Relaxed structures: PdAg2

Films of PdAg2 with (100) faces were cut to different thicknesses. Each has the bulk's composition, and bare surfaces. Indices refer to the conventional cell of the ordered crystal (C2/m). On the cubic axes of the simpler crystal in which Pd and Ag aren't told apart, (100) is of the type {110}. The in-plane lattice was held at the bulk's, and all atoms relaxed.

PdAg2 (C2/m), relaxed in PBEsol (VASP):
{"group": "C2/m", "cell": {"a": 9.339, "b": 2.83, "c": 7.934, "beta": 115.12}, "sites": [["Ag", "2a", 0, 0, 0], ["Ag", "2c", 0, 0, 0.5], ["Ag", "4i", 0.1678, 0.5, 0.3304], ["Pd", "4i", 0.1671, 0.5, 0.8368]]}

The (100) surface of PdAg2 (C2/m), 4.2 Å film, relaxed in PBEsol (VASP):
6
Lattice="7.9344 0 0 0 2.8304 0 0 0 15.8384" pbc="T T F"
Ag 3.966 0 6.495
Pd 7.933 0 6.651
Ag 1.982 1.415 7.919
Ag 5.949 1.415 7.919
Pd 3.966 0 9.188
Ag 7.933 0 9.344

The (100) surface of PdAg2 (C2/m), 8.5 Å film, relaxed in PBEsol (VASP):
12
Lattice="7.9344 0 0 0 2.8304 0 0 0 20.0663" pbc="T T F"
Ag 3.979 0 6.534
Pd 7.915 0 6.638
Ag 1.988 1.415 7.867
Ag 5.936 1.415 7.904
Pd 3.921 0 9.317
Ag 0.039 0 9.354
Pd 2.026 1.415 10.749
Ag 5.907 1.415 10.712
Ag 0.011 0 12.162
Ag 3.958 0 12.199
Pd 5.966 1.415 13.428
Ag 1.967 1.415 13.533

The (100) surface of PdAg2 (C2/m), 12.7 Å film, relaxed in PBEsol (VASP):
18
Lattice="7.9344 0 0 0 2.8304 0 0 0 24.2942" pbc="T T F"
Ag 3.979 0 6.528
Pd 7.916 0 6.65
Ag 1.996 1.415 7.857
Ag 5.928 1.415 7.898
Pd 3.923 0 9.328
Ag 0.035 0 9.354
Pd 2.011 1.415 10.735
Ag 5.915 1.415 10.722
Ag 3.964 0 12.147
Ag 7.932 0 12.147
Ag 2.013 1.415 13.572
Pd 5.918 1.415 13.559
Ag 7.894 0 14.94
Pd 4.005 0 14.966
Ag 2.001 1.415 16.396
Ag 5.933 1.415 16.437
Pd 0.013 0 17.644
Ag 3.95 0 17.766

The (100) surface of PdAg2 (C2/m), 16.9 Å film, relaxed in PBEsol (VASP):
24
Lattice="7.9344 0 0 0 2.8304 0 0 0 28.522" pbc="T T F"
Ag 3.977 0 6.515
Pd 7.914 0 6.632
Ag 1.992 1.415 7.85
Ag 5.929 1.415 7.89
Ag 0.035 0 9.345
Pd 3.923 0 9.316
Pd 2.013 1.415 10.732
Ag 5.915 1.415 10.718
Ag 3.967 0 12.136
Ag 7.929 0 12.138
Ag 2.008 1.415 13.569
Pd 5.921 1.415 13.567
Pd 3.99 0 14.955
Ag 7.903 0 14.953
Ag 1.982 1.415 16.384
Ag 5.944 1.415 16.386
Ag 3.996 0 17.804
Pd 7.898 0 17.79
Ag 1.941 1.415 19.177
Pd 5.988 1.415 19.206
Ag 3.982 0 20.632
Ag 7.918 0 20.672
Pd 1.997 1.415 21.89
Ag 5.934 1.415 22.007
